Relaxed structures from a DFT study of S on O's site in LiNbO3 (R3c)

They can include metastable forms and reference structures, such as a clean host or a free molecule. Learned potentials proposed many of the starting structures, and made any amorphous part.

A periodic cell (Li16Nb16O47S), relaxed in r2SCAN:
80
Lattice="-5.1376 -8.8986 0 -10.2753 0 0 -5.1376 -2.9662 -9.2559" pbc="T T T"
Li -12.82 -7.431 -9.214
Li -7.727 -7.423 -9.242
Li -10.267 -2.967 -9.231
Nb -17.959 -10.383 -8.557
Nb -15.435 -6.029 -8.593
Nb -10.269 -5.927 -8.553
Nb -12.814 -10.409 -8.543
O -14.64 -4.448 -7.781
O -6.689 -2.926 -7.778
O -14.497 -10.569 -7.655
O -9.343 -10.614 -7.709
O -17.287 -8.847 -7.654
O -12.167 -8.818 -7.71
O -14.436 -7.311 -7.659
O -9.273 -7.311 -7.682
O -11.939 -6.134 -7.668
O -6.816 -6.103 -7.676
O -9.586 -4.404 -7.665
O -11.825 -2.866 -7.691
Li -10.2 -8.913 -7.093
Li -12.75 -4.504 -6.959
Li -15.393 -8.906 -6.904
Li -7.723 -4.46 -6.939
Nb -5.026 -3.212 -6.35
Nb -12.812 -7.425 -6.203
Nb -7.726 -7.418 -6.231
Nb -10.291 -2.955 -6.248
S -11.271 -10.301 -5.466
O -13.54 -5.866 -5.377
O -8.401 -5.877 -5.359
O -6.107 -4.428 -5.383
O -11.278 -4.33 -5.364
O -8.629 -3.199 -5.36
O -13.701 -3.14 -5.372
O -16.093 -10.326 -5.339
O -8.695 -8.755 -5.322
O -13.874 -8.747 -5.337
O -16.32 -7.581 -5.337
O -11.18 -7.479 -5.273
Li -15.392 -5.958 -4.594
Li -10.256 -5.879 -4.614
Li -2.599 -1.486 -4.619
Li -8.11 -1.552 -4.481
Nb -15.453 -8.846 -3.912
Nb -12.825 -4.46 -3.918
Nb -7.701 -4.459 -3.927
Nb -10.254 -8.838 -3.825
O -4.244 -4.617 -3.052
O -6.835 -9.054 -3.026
O -14.721 -7.332 -3.039
O -9.511 -7.258 -3.038
O -11.852 -5.808 -3.026
O -6.711 -5.808 -3.03
O -9.379 -4.593 -3.043
O -12.171 -2.903 -3.047
O -7.058 -2.9 -3.047
O -9.303 -1.319 -3.021
O -4.143 -1.349 -3.023
O -11.901 -9.005 -2.923
Li -12.853 -7.398 -2.271
Li -7.671 -7.396 -2.265
Li -5.144 -2.952 -2.347
Li -10.278 -2.943 -2.323
Nb -10.236 -5.942 -1.614
Nb -5.126 -5.909 -1.61
Nb -7.708 -1.488 -1.586
Nb -2.566 -1.483 -1.592
O -11.16 -1.667 -0.753
O -13.529 -8.841 -0.73
O -8.402 -8.836 -0.732
O -11.241 -7.284 -0.729
O -6.122 -7.28 -0.741
O -13.729 -6.106 -0.718
O -8.592 -6.104 -0.709
O -10.975 -4.381 -0.75
O -5.82 -4.382 -0.733
O -8.683 -2.874 -0.741
O -3.555 -2.853 -0.722
O -6.028 -1.666 -0.708
Li -15.41 -8.905 -0.045

A periodic cell (Li16Nb16O47S, charge +2), relaxed in r2SCAN:
80
Lattice="-5.1376 -8.8986 0 -10.2753 0 0 -5.1376 -2.9662 -9.2559" pbc="T T T"
Li -7.739 -7.41 -9.254
Li -10.354 -3.003 -9.247
Nb -12.886 -10.622 -8.661
Nb -17.946 -10.361 -8.572
Nb -15.412 -6.063 -8.615
Nb -10.251 -5.922 -8.577
O -14.579 -4.478 -7.768
O -6.687 -3.026 -7.844
O -9.353 -10.624 -7.713
O -14.354 -7.349 -7.699
O -9.202 -7.263 -7.727
O -11.931 -6.294 -7.688
O -6.758 -6.099 -7.654
O -9.634 -4.401 -7.666
O -11.826 -2.854 -7.709
O -14.473 -10.562 -7.624
O -17.287 -8.847 -7.644
O -11.872 -9.28 -7.11
Li -9.967 -8.891 -7.125
Li -12.679 -4.524 -7.034
Li -15.38 -8.918 -6.908
Li -7.748 -4.472 -6.914
Nb -4.978 -3.242 -6.446
Nb -7.701 -7.382 -6.233
Nb -12.867 -7.348 -6.156
Nb -10.334 -2.935 -6.233
S -11.494 -10.194 -5.755
O -8.769 -8.728 -5.401
O -8.379 -5.847 -5.357
O -11.345 -4.326 -5.392
O -6.118 -4.299 -5.373
O -16.123 -10.303 -5.335
O -13.904 -8.715 -5.322
O -16.323 -7.556 -5.324
O -13.59 -5.828 -5.342
O -8.69 -3.208 -5.335
O -13.765 -3.096 -5.337
O -11.222 -7.437 -5.224
Li -7.786 -10.334 -4.682
Li -5.174 -5.906 -4.553
Li -10.256 -5.82 -4.629
Li -8.148 -1.566 -4.451
Nb -15.468 -8.826 -3.902
Nb -10.274 -8.769 -3.881
Nb -12.834 -4.457 -3.909
Nb -7.706 -4.427 -3.924
O -12.144 -2.88 -3.056
O -7.049 -2.83 -3.115
O -4.192 -1.34 -3.131
O -11.92 -9.022 -2.985
O -6.869 -9.028 -3.017
O -14.746 -7.324 -3.008
O -9.511 -7.283 -2.993
O -11.845 -5.767 -3.004
O -6.7 -5.776 -3.043
O -9.367 -4.615 -3.008
O -4.243 -4.607 -3.036
O -9.339 -1.308 -3.019
Li -5.165 -2.93 -2.375
Li -12.85 -7.383 -2.291
Li -7.642 -7.363 -2.347
Li -10.246 -2.946 -2.346
Nb -2.546 -1.547 -1.688
Nb -10.201 -5.941 -1.581
Nb -5.128 -5.888 -1.6
Nb -7.715 -1.449 -1.616
O -13.525 -8.808 -0.755
O -8.725 -2.845 -0.787
O -3.598 -2.838 -0.778
O -8.458 -8.868 -0.734
O -11.244 -7.28 -0.734
O -6.166 -7.233 -0.691
O -13.741 -6.087 -0.701
O -10.978 -4.39 -0.728
O -5.847 -4.372 -0.743
O -11.209 -1.682 -0.739
O -6.068 -1.675 -0.701
O -8.578 -6.069 -0.599
Li -15.405 -8.888 -0.125
Li -7.704 -4.339 -0.083

A periodic cell (Li16Nb16O47S, charge +4), relaxed in r2SCAN:
80
Lattice="-5.1376 -8.8986 0 -10.2753 0 0 -5.1376 -2.9662 -9.2559" pbc="T T T"
Li -7.765 -7.415 -9.206
Li -10.382 -3.053 -9.199
Nb -13.11 -10.378 -8.943
Nb -17.927 -10.357 -8.559
Nb -15.413 -6.046 -8.556
Nb -10.23 -5.933 -8.559
O -9.364 -10.605 -7.665
O -14.363 -7.339 -7.66
O -9.186 -7.269 -7.693
O -11.907 -6.316 -7.66
O -14.571 -4.463 -7.685
O -11.839 -2.851 -7.676
O -14.487 -10.554 -7.648
O -17.278 -8.844 -7.629
O -6.75 -6.086 -7.586
O -9.634 -4.399 -7.648
O -6.841 -2.777 -7.492
O -11.953 -9.234 -7.344
Li -10.026 -8.851 -7.1
Li -12.605 -4.574 -7.057
Li -15.387 -8.914 -6.867
Li -7.782 -4.499 -6.877
S -11.93 -10.511 -6.357
Nb -4.82 -3.186 -6.388
Nb -7.698 -7.417 -6.215
Nb -10.32 -2.945 -6.21
Nb -12.86 -7.359 -6.143
O -8.809 -8.792 -5.384
O -11.302 -4.358 -5.367
O -16.104 -10.312 -5.323
O -13.872 -8.742 -5.315
O -11.195 -7.661 -5.263
O -16.327 -7.586 -5.299
O -8.34 -5.867 -5.335
O -13.548 -5.835 -5.317
O -6.064 -4.144 -5.321
O -8.678 -3.205 -5.294
O -13.632 -3.062 -5.255
Li -10.235 -5.858 -4.721
Li -7.708 -10.278 -4.626
Li -5.16 -5.919 -4.547
Li -8.033 -1.516 -4.373
Nb -15.435 -8.856 -3.893
Nb -12.819 -4.428 -3.897
Nb -7.687 -4.423 -3.903
Nb -10.177 -8.766 -3.806
O -11.904 -9.125 -3.088
O -6.653 -5.77 -3.056
O -4.146 -1.375 -3.091
O -6.847 -9.084 -3.014
O -14.743 -7.342 -2.997
O -11.829 -5.848 -3.023
O -9.364 -4.64 -3.009
O -4.187 -4.624 -3.008
O -12.077 -2.931 -2.959
O -7.048 -2.861 -3.045
O -9.307 -1.316 -2.993
O -9.473 -7.318 -2.913
Li -7.573 -7.371 -2.564
Li -12.881 -7.475 -2.34
Li -10.16 -2.937 -2.342
Li -5.148 -2.943 -2.34
Nb -10.384 -5.861 -1.66
Nb -5.121 -5.915 -1.578
Nb -2.503 -1.578 -1.649
Nb -7.692 -1.462 -1.592
O -13.47 -8.782 -0.759
O -8.496 -8.864 -0.735
O -11.202 -7.271 -0.696
O -6.179 -7.284 -0.695
O -13.737 -6.1 -0.68
O -8.609 -5.941 -0.661
O -11.01 -4.351 -0.697
O -5.825 -4.396 -0.719
O -8.747 -2.802 -0.736
O -3.572 -2.843 -0.741
O -6.053 -1.695 -0.675
O -11.223 -1.597 -0.603
Li -15.343 -8.843 -0.194
Li -7.676 -4.266 -0.078

A periodic cell (Li16Nb16O47S, charge -1, atomic moments summing to 0.9 μB), relaxed in r2SCAN:
80
Lattice="-5.1376 -8.8986 0 -10.2753 0 0 -5.1376 -2.9662 -9.2559" pbc="T T T"
Li -12.82 -7.411 -9.226
Li -7.71 -7.429 -9.246
Nb -17.942 -10.418 -8.612
Nb -15.402 -6.048 -8.634
Nb -10.269 -5.926 -8.551
Nb -12.817 -10.399 -8.539
O -6.701 -2.916 -7.779
O -9.353 -10.611 -7.691
O -12.151 -8.815 -7.705
O -14.419 -7.333 -7.666
O -9.288 -7.314 -7.683
O -11.944 -6.131 -7.67
O -6.814 -6.111 -7.66
O -14.685 -4.47 -7.711
O -9.578 -4.407 -7.666
O -11.829 -2.89 -7.69
O -14.5 -10.567 -7.65
O -17.319 -8.874 -7.621
Li -10.195 -8.953 -7.086
Li -12.781 -4.52 -6.967
Li -15.4 -8.913 -6.919
Li -7.69 -4.463 -6.949
Nb -4.989 -3.151 -6.374
Nb -7.69 -7.412 -6.287
Nb -10.311 -2.966 -6.253
Nb -12.815 -7.424 -6.202
S -11.306 -10.302 -5.419
O -13.541 -5.862 -5.375
O -6.119 -4.372 -5.356
O -11.282 -4.341 -5.359
O -8.655 -3.21 -5.364
O -13.682 -3.131 -5.352
O -16.088 -10.33 -5.335
O -13.884 -8.743 -5.331
O -8.705 -8.726 -5.295
O -16.308 -7.584 -5.336
O -11.194 -7.459 -5.264
O -8.407 -5.882 -5.35
Li -7.723 -10.365 -4.623
Li -15.392 -5.933 -4.638
Li -10.242 -5.881 -4.611
Li -8.164 -1.588 -4.508
Nb -7.674 -4.499 -3.982
Nb -10.221 -8.865 -3.874
Nb -15.455 -8.829 -3.906
Nb -12.826 -4.452 -3.912
O -6.838 -9.052 -3.026
O -14.708 -7.329 -3.03
O -9.541 -7.284 -3
O -11.865 -5.804 -3.024
O -6.7 -5.83 -3.028
O -9.385 -4.598 -3.033
O -4.246 -4.611 -3.047
O -12.152 -2.902 -3.039
O -7.098 -2.921 -3.006
O -4.132 -1.369 -3.019
O -9.311 -1.312 -3.028
O -11.882 -8.989 -2.887
Li -5.162 -2.961 -2.367
Li -12.825 -7.4 -2.277
Li -7.689 -7.403 -2.272
Li -10.255 -2.943 -2.337
Nb -10.203 -5.91 -1.653
Nb -5.136 -5.911 -1.606
Nb -7.661 -1.476 -1.643
Nb -2.567 -1.49 -1.587
O -13.539 -8.835 -0.719
O -8.402 -8.833 -0.733
O -6.119 -7.288 -0.736
O -11.248 -7.241 -0.694
O -13.743 -6.095 -0.711
O -8.574 -6.097 -0.705
O -11.004 -4.381 -0.741
O -5.828 -4.382 -0.731
O -3.548 -2.861 -0.713
O -8.701 -2.822 -0.707
O -11.169 -1.655 -0.745
O -6.007 -1.675 -0.71
Li -10.266 -8.884 -0.022
Li -10.26 -0.017 -0.043

A periodic cell (Li16Nb16O47S, charge +1, atomic moments summing to 0.7 μB), relaxed in r2SCAN:
80
Lattice="-5.1376 -8.8986 0 -10.2753 0 0 -5.1376 -2.9662 -9.2559" pbc="T T T"
Li -15.406 -11.859 -9.241
Li -12.823 -7.381 -9.249
Nb -17.972 -10.375 -8.56
Nb -15.439 -6.055 -8.63
Nb -10.268 -5.917 -8.576
Nb -12.809 -10.43 -8.533
O -14.585 -4.474 -7.805
O -6.676 -2.954 -7.79
O -14.496 -10.582 -7.656
O -9.376 -10.597 -7.679
O -17.297 -8.849 -7.651
O -14.406 -7.324 -7.69
O -9.243 -7.281 -7.706
O -11.936 -6.186 -7.682
O -6.786 -6.098 -7.67
O -9.612 -4.395 -7.68
O -11.851 -2.862 -7.693
O -12.091 -8.923 -7.576
Li -10.157 -8.881 -7.135
Li -12.701 -4.541 -6.991
Li -15.394 -8.91 -6.912
Li -7.741 -4.451 -6.944
Nb -4.966 -3.278 -6.443
Nb -10.323 -2.953 -6.254
Nb -12.838 -7.413 -6.205
Nb -7.73 -7.408 -6.239
S -11.345 -10.354 -5.418
O -8.743 -8.744 -5.354
O -13.546 -5.86 -5.375
O -8.388 -5.857 -5.362
O -6.098 -4.36 -5.391
O -11.306 -4.339 -5.377
O -8.664 -3.217 -5.368
O -13.725 -3.132 -5.362
O -16.102 -10.32 -5.344
O -13.904 -8.739 -5.345
O -16.33 -7.571 -5.343
O -11.194 -7.521 -5.263
Li -7.755 -10.365 -4.625
Li -10.267 -5.864 -4.637
Li -5.127 -5.936 -4.585
Li -8.219 -1.567 -4.518
Nb -15.475 -8.825 -3.913
Nb -12.82 -4.453 -3.908
Nb -7.718 -4.447 -3.928
Nb -10.243 -8.776 -3.816
O -4.243 -4.622 -3.052
O -12.17 -2.893 -3.051
O -7.044 -2.845 -3.113
O -4.172 -1.339 -3.06
O -6.865 -9.05 -3.043
O -14.738 -7.325 -3.035
O -9.487 -7.236 -3.009
O -11.839 -5.798 -3.021
O -6.712 -5.785 -3.043
O -9.375 -4.585 -3.025
O -9.324 -1.301 -3.026
O -11.891 -8.98 -2.925
Li -5.145 -2.948 -2.367
Li -12.86 -7.382 -2.285
Li -7.645 -7.388 -2.25
Li -10.282 -2.921 -2.343
Nb -10.223 -5.939 -1.594
Nb -5.136 -5.897 -1.611
Nb -7.715 -1.469 -1.608
Nb -2.573 -1.477 -1.611
O -8.697 -2.866 -0.783
O -3.578 -2.845 -0.752
O -11.178 -1.669 -0.752
O -13.533 -8.824 -0.737
O -8.404 -8.828 -0.738
O -11.247 -7.268 -0.712
O -6.146 -7.27 -0.749
O -13.747 -6.102 -0.707
O -8.594 -6.082 -0.656
O -10.992 -4.376 -0.75
O -5.841 -4.377 -0.741
O -6.048 -1.665 -0.716
Li -15.42 -8.892 -0.116
Li -2.611 -4.445 -0.01

A periodic cell (Li16Nb16O47S, charge +3, atomic moments summing to 0.7 μB), relaxed in r2SCAN:
80
Lattice="-5.1376 -8.8986 0 -10.2753 0 0 -5.1376 -2.9662 -9.2559" pbc="T T T"
Li -7.755 -7.414 -9.238
Li -10.375 -3.027 -9.228
Nb -12.949 -10.619 -8.73
Nb -17.919 -10.358 -8.574
Nb -15.416 -6.063 -8.591
Nb -10.245 -5.919 -8.57
O -6.698 -2.97 -7.768
O -9.344 -10.632 -7.707
O -14.364 -7.345 -7.67
O -9.188 -7.26 -7.721
O -11.915 -6.308 -7.664
O -14.541 -4.493 -7.742
O -9.63 -4.397 -7.656
O -11.812 -2.849 -7.696
O -14.468 -10.551 -7.614
O -17.289 -8.848 -7.629
O -6.751 -6.096 -7.608
O -11.885 -9.251 -7.191
Li -9.957 -8.88 -7.17
Li -12.622 -4.544 -7.053
Li -15.39 -8.913 -6.879
Li -7.743 -4.461 -6.903
Nb -4.893 -3.239 -6.451
Nb -7.713 -7.392 -6.223
Nb -10.325 -2.934 -6.213
Nb -12.883 -7.337 -6.142
S -11.659 -10.273 -5.959
O -8.829 -8.765 -5.414
O -11.319 -4.337 -5.377
O -6.098 -4.219 -5.358
O -16.117 -10.305 -5.32
O -13.904 -8.714 -5.314
O -16.344 -7.571 -5.307
O -8.379 -5.859 -5.339
O -13.578 -5.82 -5.321
O -8.664 -3.185 -5.326
O -13.714 -3.082 -5.309
O -11.228 -7.545 -5.216
Li -7.763 -10.319 -4.676
Li -10.263 -5.843 -4.648
Li -5.173 -5.898 -4.538
Li -8.116 -1.511 -4.38
Nb -15.471 -8.83 -3.886
Nb -12.816 -4.46 -3.887
Nb -7.695 -4.42 -3.921
Nb -10.214 -8.757 -3.829
O -6.675 -5.764 -3.054
O -7.056 -2.839 -3.085
O -4.17 -1.36 -3.118
O -11.914 -9.087 -3.044
O -6.872 -9.036 -3.004
O -14.741 -7.322 -3.008
O -11.817 -5.789 -3.003
O -9.354 -4.638 -2.993
O -4.214 -4.606 -3.02
O -12.103 -2.897 -3.018
O -9.343 -1.303 -2.991
O -9.483 -7.313 -2.937
Li -7.6 -7.345 -2.376
Li -5.162 -2.944 -2.358
Li -12.843 -7.41 -2.311
Li -10.206 -2.95 -2.338
Nb -2.521 -1.577 -1.683
Nb -10.223 -5.905 -1.567
Nb -5.12 -5.897 -1.59
Nb -7.711 -1.461 -1.599
O -13.499 -8.8 -0.756
O -8.732 -2.843 -0.767
O -3.585 -2.838 -0.759
O -8.489 -8.886 -0.73
O -11.23 -7.28 -0.728
O -6.174 -7.246 -0.703
O -13.738 -6.093 -0.685
O -10.994 -4.38 -0.704
O -5.832 -4.377 -0.734
O -11.209 -1.653 -0.68
O -6.065 -1.683 -0.685
O -8.579 -6.058 -0.588
Li -15.378 -8.857 -0.131
Li -7.684 -4.343 -0.092

A periodic cell (Li16Nb16O47S, charge +6), relaxed in r2SCAN:
80
Lattice="-5.1376 -8.8986 0 -10.2753 0 0 -5.1376 -2.9662 -9.2559" pbc="T T T"
Li -7.764 -7.429 -9.2
Li -10.41 -3.059 -9.25
Nb -15.455 -6.101 -8.573
Nb -17.986 -10.327 -8.505
Nb -10.201 -5.931 -8.535
O -9.198 -7.296 -7.67
O -14.554 -4.488 -7.67
O -11.73 -2.778 -7.658
O -17.254 -8.828 -7.629
O -14.382 -7.329 -7.62
O -11.9 -6.288 -7.619
O -6.761 -6.071 -7.566
O -9.619 -4.392 -7.613
O -9.377 -10.549 -7.518
O -12.139 -9.196 -7.427
O -6.825 -2.658 -7.438
O -14.071 -10.505 -7.339
Li -12.614 -4.524 -7.25
Li -10.18 -8.783 -6.983
Li -7.757 -4.498 -6.856
Li -15.416 -8.88 -6.819
S -12.683 -10.434 -6.614
Nb -4.843 -3.254 -6.424
Nb -7.716 -7.423 -6.221
Nb -12.873 -7.306 -6.143
Nb -10.371 -3.035 -6.15
O -16.078 -10.354 -5.31
O -13.855 -8.752 -5.312
O -8.793 -8.77 -5.326
O -11.196 -7.741 -5.305
O -16.363 -7.623 -5.254
O -8.323 -5.891 -5.275
O -13.588 -5.849 -5.252
O -11.294 -4.434 -5.317
O -6.08 -4.144 -5.332
O -8.631 -3.181 -5.318
O -13.651 -3.111 -5.281
Li -10.217 -5.942 -4.708
Li -7.721 -10.299 -4.641
Li -5.23 -5.934 -4.615
Li -7.861 -1.429 -4.258
Nb -15.401 -8.885 -3.883
Nb -12.82 -4.422 -3.907
Nb -7.708 -4.386 -3.881
Nb -10.199 -8.762 -3.785
Li -7.568 -7.354 -3.211
O -4.141 -1.365 -3.082
O -11.905 -9.116 -3.042
O -6.818 -9.106 -2.991
O -14.738 -7.348 -2.998
O -11.86 -5.853 -3.001
O -6.637 -5.731 -3.041
O -9.367 -4.61 -2.993
O -4.205 -4.551 -2.979
O -12.086 -2.939 -2.966
O -7.024 -2.834 -3.026
O -9.482 -7.292 -2.926
O -9.276 -1.316 -2.941
Li -12.887 -7.5 -2.299
Li -10.173 -2.938 -2.329
Li -5.16 -2.869 -2.344
Nb -10.413 -5.89 -1.663
Nb -5.024 -5.796 -1.676
Nb -2.519 -1.59 -1.657
Nb -7.682 -1.497 -1.551
O -6.03 -7.368 -0.767
O -8.531 -8.888 -0.696
O -13.404 -8.801 -0.675
O -13.709 -6.127 -0.674
O -8.588 -5.931 -0.678
O -11.023 -4.359 -0.695
O -3.58 -2.864 -0.729
O -8.746 -2.81 -0.689
O -11.162 -7.249 -0.632
O -5.831 -4.476 -0.635
O -6.036 -1.737 -0.647
O -11.245 -1.619 -0.593
Li -15.279 -8.961 -0.454
Nb -7.702 -7.39 0
Li -7.677 -4.276 0

A periodic cell (Li16Nb16O47S, charge +5, atomic moments summing to 0.7 μB), relaxed in r2SCAN:
80
Lattice="-5.1376 -8.8986 0 -10.2753 0 0 -5.1376 -2.9662 -9.2559" pbc="T T T"
Nb -12.888 -10.372 -9.248
Li -7.734 -7.406 -9.202
Nb -17.968 -10.322 -8.511
Nb -15.434 -6.013 -8.531
Nb -10.209 -5.938 -8.533
O -9.217 -7.305 -7.665
O -14.695 -4.367 -7.714
O -11.728 -2.79 -7.664
O -9.33 -10.546 -7.565
O -17.229 -8.817 -7.63
O -14.381 -7.306 -7.623
O -11.918 -6.26 -7.638
O -6.788 -6.077 -7.585
O -9.605 -4.401 -7.621
O -6.848 -2.72 -7.499
O -14.063 -10.507 -7.385
O -12.093 -9.214 -7.432
Li -12.718 -4.493 -7.266
Li -10.15 -8.835 -6.967
Li -15.367 -8.895 -6.859
Li -7.754 -4.514 -6.851
S -12.582 -10.473 -6.624
Nb -4.906 -3.152 -6.291
Nb -7.694 -7.425 -6.236
Nb -12.868 -7.307 -6.152
Nb -10.347 -3.032 -6.169
O -16.056 -10.346 -5.329
O -8.772 -8.769 -5.327
O -13.843 -8.737 -5.309
O -11.189 -7.706 -5.315
O -8.322 -5.908 -5.27
O -13.579 -5.832 -5.279
O -11.267 -4.419 -5.304
O -6.095 -4.201 -5.292
O -8.622 -3.198 -5.31
O -13.621 -3.086 -5.252
O -16.355 -7.613 -5.247
Li -10.207 -5.949 -4.683
Li -7.69 -10.288 -4.65
Li -5.208 -5.934 -4.596
Li -7.855 -1.471 -4.286
Nb -15.393 -8.895 -3.885
Nb -12.824 -4.421 -3.917
Nb -7.704 -4.405 -3.872
Nb -10.21 -8.779 -3.812
Li -7.599 -7.371 -3.244
O -11.922 -9.125 -3.064
O -4.157 -1.374 -3.085
O -6.824 -9.113 -3.021
O -14.733 -7.358 -2.991
O -11.868 -5.848 -2.997
O -6.654 -5.757 -3.016
O -9.378 -4.62 -2.997
O -4.206 -4.586 -2.979
O -12.086 -2.942 -2.967
O -7.025 -2.857 -3.011
O -9.274 -1.34 -2.965
O -9.515 -7.302 -2.949
Li -12.873 -7.493 -2.303
Li -10.182 -2.939 -2.292
Li -5.16 -2.897 -2.325
Nb -10.424 -5.859 -1.654
Nb -5.034 -5.832 -1.654
Nb -2.523 -1.596 -1.671
Nb -7.688 -1.478 -1.562
O -8.554 -8.892 -0.737
O -13.416 -8.792 -0.688
O -6.042 -7.376 -0.723
O -11.151 -7.259 -0.651
O -13.698 -6.113 -0.68
O -8.592 -5.926 -0.686
O -10.996 -4.335 -0.685
O -3.584 -2.863 -0.731
O -8.742 -2.788 -0.676
O -6.043 -1.733 -0.654
O -5.829 -4.472 -0.645
O -11.247 -1.609 -0.631
Li -10.139 -0.065 -0.186
Li -7.688 -4.272 -0.017
Li -5.28 -0.097 -0.004

A periodic cell (Li38Nb38O113S), relaxed in r2SCAN:
190
Lattice="7.7065 10.3818 4.6279 12.8441 -1.4831 -4.6279 -5.1376 11.8649 -4.6279" pbc="T T T"
O 8.48 8.891 -7.783
O 6.151 10.423 -7.785
O 8.634 11.622 -7.729
Li 7.779 13.319 -7.104
Li 10.348 8.867 -6.959
Li 5.119 8.89 -6.948
Nb 7.812 10.136 -6.356
Nb 2.549 10.379 -6.258
Nb 10.281 5.925 -6.237
Nb 10.268 14.836 -6.226
S 6.732 11.946 -5.454
O 12.171 3.029 -5.359
O 9.29 4.569 -5.356
O 6.823 5.749 -5.367
O 11.954 5.758 -5.356
O 4.45 7.455 -5.359
O 9.594 7.476 -5.376
O 6.734 8.912 -5.394
O 1.567 9.017 -5.365
O 11.862 9.012 -5.36
O 4.209 10.138 -5.362
O -0.888 10.21 -5.361
O 9.423 10.189 -5.384
O 12.151 11.922 -5.355
O 11.954 14.654 -5.362
O 9.598 16.396 -5.367
O 11.857 17.925 -5.363
O 1.902 11.924 -5.348
O 4.105 13.515 -5.342
O 9.284 13.507 -5.317
O 6.804 14.778 -5.275
Li 10.279 2.958 -4.614
Li 2.575 7.428 -4.611
Li 7.726 7.374 -4.599
Li 12.853 7.416 -4.617
Li 0.009 11.862 -4.622
Li 10.244 11.869 -4.626
Li 12.825 16.311 -4.624
Li 7.732 16.381 -4.593
Li 4.738 11.789 -4.505
Nb 15.395 17.714 -3.993
Nb 10.3 -0.022 -3.925
Nb 7.718 4.441 -3.912
Nb 12.842 4.459 -3.919
Nb 0.013 8.906 -3.922
Nb 5.144 8.881 -3.927
Nb 10.288 8.893 -3.913
Nb -2.54 13.34 -3.939
Nb 12.84 13.347 -3.92
Nb 2.53 13.395 -3.922
Nb 10.276 17.801 -3.923
Nb 7.731 13.431 -3.82
O 10.951 1.574 -3.098
O 13.846 3.093 -3.052
O 8.396 5.997 -3.05
O -1.666 8.706 -3.051
O 8.6 8.729 -3.059
O 13.733 8.727 -3.051
O -1.553 11.971 -3.058
O 13.534 14.89 -3.053
O 0.993 16.432 -3.054
O 16.407 16.412 -3.063
O 3.46 17.623 -3.054
O 13.749 17.614 -3.06
O 10.964 19.348 -3.06
O 8.622 -0.183 -3.036
O 5.834 1.544 -3.045
O 3.564 3.085 -3.049
O 8.7 3.097 -3.035
O 6.028 4.276 -3.048
O 11.173 4.278 -3.04
O 3.264 5.991 -3.038
O 13.534 5.997 -3.049
O 1.001 7.542 -3.044
O 6.134 7.527 -3.044
O 11.269 7.528 -3.049
O 3.469 8.717 -3.045
O 0.697 10.45 -3.046
O 5.771 10.437 -3.03
O 10.955 10.443 -3.044
O 16.096 10.445 -3.047
O 3.542 12.029 -3.03
O 8.706 12.02 -3.017
O 13.837 11.989 -3.047
O 0.869 13.196 -3.04
O 11.172 13.179 -3.036
O 16.306 13.178 -3.037
O -1.895 14.887 -3.036
O 3.262 14.914 -3.041
O 8.463 14.997 -3.028
O 11.278 16.444 -3.049
O 6.137 16.462 -3.023
O 8.605 17.663 -3.038
O 6.074 13.256 -2.917
Li 7.728 1.488 -2.294
Li 0.008 5.939 -2.302
Li 5.144 5.934 -2.299
Li 10.275 5.931 -2.299
Li 15.418 5.937 -2.306
Li 2.579 10.392 -2.314
Li 7.699 10.401 -2.338
Li 12.848 10.388 -2.307
Li -0.018 14.848 -2.295
Li 15.412 14.824 -2.293
Li 5.136 14.866 -2.271
Li 10.308 14.854 -2.283
Li 7.7 19.295 -2.306
Nb 0.012 2.975 -1.612
Nb 5.129 2.979 -1.622
Nb 10.314 2.967 -1.584
Nb 2.572 7.42 -1.603
Nb 7.711 7.42 -1.608
Nb 12.854 7.425 -1.607
Nb 17.982 7.421 -1.616
Nb -0.001 11.868 -1.601
Nb 5.141 11.883 -1.588
Nb 10.284 11.875 -1.596
Nb 15.422 11.865 -1.602
Nb 2.576 16.295 -1.626
Nb 7.721 16.339 -1.591
Nb 12.855 16.309 -1.608
Nb 5.146 20.749 -1.621
O 1.902 0.053 -0.763
O 17.296 8.967 -0.754
O 1.861 17.852 -0.758
O 4.153 19.368 -0.775
O 1.686 20.571 -0.764
O 4.158 1.596 -0.75
O 1.687 2.791 -0.734
O 6.8 2.808 -0.722
O 4.447 4.513 -0.735
O 9.592 4.522 -0.743
O 1.579 6.058 -0.731
O 6.716 6.06 -0.736
O 11.855 6.07 -0.732
O 4.25 7.244 -0.731
O 9.385 7.25 -0.735
O 14.528 7.25 -0.736
O 1.887 8.964 -0.734
O 7.026 8.966 -0.741
O 12.163 8.968 -0.742
O 4.143 10.516 -0.722
O 9.29 10.509 -0.734
O 14.424 10.501 -0.733
O 19.567 10.51 -0.749
O 1.677 11.697 -0.731
O 6.816 11.693 -0.724
O 11.965 11.699 -0.73
O 17.092 11.677 -0.739
O 4.442 13.418 -0.708
O 9.594 13.417 -0.728
O 14.734 13.408 -0.728
O 11.856 14.949 -0.734
O 1.578 14.952 -0.738
O 6.726 14.982 -0.712
O 4.24 16.145 -0.728
O 9.396 16.161 -0.707
O 7.024 17.882 -0.73
Li 2.568 4.454 0.018
Li 7.714 4.47 -0.005
Li 5.141 8.907 0.004
Li 10.283 8.904 0.003
Li 15.423 8.906 0.003
Li 2.565 13.354 0.022
Li 7.71 13.36 0.016
Li 12.854 13.357 0.009
Li 5.154 17.797 0.006
Nb 5.136 5.937 0.706
Nb 10.278 5.931 0.699
Nb 2.57 10.387 0.707
Nb 7.712 10.385 0.703
Nb 12.849 10.393 0.7
Nb 5.138 14.832 0.715
Nb 10.28 14.843 0.708
O 3.466 5.762 1.583
O 5.824 7.479 1.57
O 10.967 7.482 1.563
O 3.562 9.02 1.576
O 8.705 9.022 1.57
O 13.838 9.019 1.575
O 6.035 10.208 1.575
O 11.176 10.203 1.57
O 8.397 11.929 1.577
O 6.135 13.473 1.581
O 8.604 14.662 1.581
O 5.829 16.374 1.587
Li 7.708 7.421 2.289
Li 5.141 11.869 2.319
Li 10.279 11.859 2.314
Li 7.72 10.373 4.57
